Crystal record: Ag2HgSnS2TeSe (Cm)

Ag2HgSnS2TeSe was built from Ag2HgSnS2Se2 (Fmm2) by replacing 50% of the Se by Te in an ordered pattern.

Method
The geometry is from r2SCAN (our DFT code, 500 eV cutoff) under symmetry constraints. Values from the hybrid HSE06 (our DFT code) and PBEsol (our DFT code) follow a separate relaxation.

Computing times, on virtual CPUs of a shared AMD EPYC server
Method | k-points | One run
r2SCAN (our DFT code) | 5×5×5 | 2.1 min on 1 CPU
r2SCAN (VASP) | 5×5×5 | not given
PBEsol (our DFT code) | 5×5×5 | 81 s on 1 CPU
r2SCAN+D3(BJ) (our DFT code) | 5×5×5 | 73 s on 1 CPU
HSE06 (our DFT code) | 3×3×3 | 1.7 min on 1 CPU
HISS+SOC (our DFT code) | 3×3×3 | 2.9 min on 6 CPUs
One run is the wall time to compute the 8-atom cell from scratch, at fixed geometry with those k-points, plus any analysis of its bands, orbitals and charges, which differs between methods. Semilocal runs correct the energies, forces and stresses of HSE06 (our DFT code) and HISS+SOC (our DFT code) for a coarse k-mesh, and a single run's time leaves them out.

Spin-orbit coupling is left out of the properties listed below, though the crystal holds Hg and Te. The formation energy's elemental references include the S8 molecule. The HSE06 k-mesh is coarse, which can put its gap about 0.1 eV off.

Structure
The crystal is monoclinic (Cm). Its primitive cell in extended XYZ format, in Å:
8
Lattice="-3.0862 3.0012 -6.1122 -2.8763 -3.0052 -6.1356 -6.01 0.0421 0.0235" pbc="T T T"
S -4.636 1.451 -4.747
S -7.38 -1.371 -4.747
Te -4.359 -1.564 -7.727
Se -7.561 1.55 -7.889
Ag -8.916 0.192 -6.029
Ag -6.241 2.943 -6.029
Sn -5.946 -0.02 -3.289
Hg -5.957 -0.009 -9.39

Ag has 2 S at 2.53 to 2.54, 1 Se at 2.67 and 1 Te at 2.80 Å; Sn has 2 S at 2.45, 1 Se at 2.55 and 1 Te at 2.76 Å; Hg has 2 S at 2.65, 1 Se at 2.69 and 1 Te at 2.78 Å.

Stability
At 0 K, r2SCAN finds no imaginary vibration at the zone centre.

Properties
Property | Method and value
Band gap (eV) | r2SCAN gives 0.00, HSE06 gives 0.51, PBEsol gives 0.00
Formation energy (eV/atom) | r2SCAN gives −0.265, HSE06 gives −0.291, PBEsol gives −0.186
Volume per atom (Å³) | r2SCAN gives 27.68, HSE06 gives 27.88, PBEsol gives 26.77
Bulk modulus (GPa) | PBEsol gives 52
Harmonic-mean electron mass (m_e) | HSE06 gives 0.087
Harmonic-mean hole mass (m_e) | HSE06 gives 0.21

It has no band gap in r2SCAN.